Relaxed structures: HfAuIn

Biaxial strain was applied to HfAuIn in the (001) plane. Positive strain is tensile. The atoms and the rest of the lattice relaxed, so that the only stress is the imposed one.

HfAuIn (F-43m), -1% biaxial strain in the (001) plane, relaxed in r2SCAN (VASP):
{"group": "I-4m2", "cell": {"a": 4.496, "c": 6.49}, "sites": [["Au", "2d", 0, 0.5, 0.75], ["Hf", "2a", 0, 0, 0], ["In", "2b", 0, 0, 0.5]]}

HfAuIn (F-43m), -1% biaxial strain in the (001) plane, relaxed in PBEsol (Quantum ESPRESSO):
{"group": "I-4m2", "cell": {"a": 4.476, "c": 6.461}, "sites": [["Au", "2d", 0, 0.5, 0.75], ["Hf", "2a", 0, 0, 0], ["In", "2b", 0, 0, 0.5]]}

HfAuIn (F-43m), -1% biaxial strain in the (001) plane, relaxed in MS0 (VASP):
{"group": "I-4m2", "cell": {"a": 4.465, "c": 6.444}, "sites": [["Au", "2d", 0, 0.5, 0.75], ["Hf", "2a", 0, 0, 0], ["In", "2b", 0, 0, 0.5]]}

HfAuIn (F-43m), +1% biaxial strain in the (001) plane, relaxed in r2SCAN (VASP):
{"group": "I-4m2", "cell": {"a": 4.587, "c": 6.359}, "sites": [["Au", "2c", 0, 0.5, 0.25], ["Hf", "2a", 0, 0, 0], ["In", "2b", 0, 0, 0.5]]}

HfAuIn (F-43m), +1% biaxial strain in the (001) plane, relaxed in PBEsol (Quantum ESPRESSO):
{"group": "I-4m2", "cell": {"a": 4.566, "c": 6.33}, "sites": [["Au", "2d", 0, 0.5, 0.75], ["Hf", "2a", 0, 0, 0], ["In", "2b", 0, 0, 0.5]]}

HfAuIn (F-43m), +1% biaxial strain in the (001) plane, relaxed in MS0 (VASP):
{"group": "I-4m2", "cell": {"a": 4.556, "c": 6.318}, "sites": [["Au", "2d", 0, 0.5, 0.75], ["Hf", "2a", 0, 0, 0], ["In", "2b", 0, 0, 0.5]]}

HfAuIn (F-43m), +2% biaxial strain in the (001) plane, relaxed in r2SCAN (VASP):
{"group": "I-4m2", "cell": {"a": 4.632, "c": 6.298}, "sites": [["Au", "2d", 0, 0.5, 0.75], ["Hf", "2a", 0, 0, 0], ["In", "2b", 0, 0, 0.5]]}

HfAuIn (F-43m), +2% biaxial strain in the (001) plane, relaxed in PBEsol (Quantum ESPRESSO):
{"group": "I-4m2", "cell": {"a": 4.611, "c": 6.27}, "sites": [["Au", "2d", 0, 0.5, 0.75], ["Hf", "2a", 0, 0, 0], ["In", "2b", 0, 0, 0.5]]}

HfAuIn (F-43m), +2% biaxial strain in the (001) plane, relaxed in MS0 (VASP):
{"group": "I-4m2", "cell": {"a": 4.601, "c": 6.262}, "sites": [["Au", "2d", 0, 0.5, 0.75], ["Hf", "2a", 0, 0, 0], ["In", "2b", 0, 0, 0.5]]}

HfAuIn (F-43m), +2% biaxial strain in the (001) plane, other dimensions held, relaxed in r2SCAN (VASP):
{"group": "I-4m2", "cell": {"a": 4.632, "c": 6.422}, "sites": [["Au", "2d", 0, 0.5, 0.75], ["Hf", "2a", 0, 0, 0], ["In", "2b", 0, 0, 0.5]]}

HfAuIn (F-43m), +2% biaxial strain in the (001) plane, other dimensions held, relaxed in PBEsol (Quantum ESPRESSO):
{"group": "I-4m2", "cell": {"a": 4.611, "c": 6.393}, "sites": [["Au", "2d", 0, 0.5, 0.75], ["Hf", "2a", 0, 0, 0], ["In", "2b", 0, 0, 0.5]]}

HfAuIn (F-43m), +2% biaxial strain in the (001) plane, other dimensions held, relaxed in MS0 (VASP):
{"group": "I-4m2", "cell": {"a": 4.601, "c": 6.379}, "sites": [["Au", "2d", 0, 0.5, 0.75], ["Hf", "2a", 0, 0, 0], ["In", "2b", 0, 0, 0.5]]}
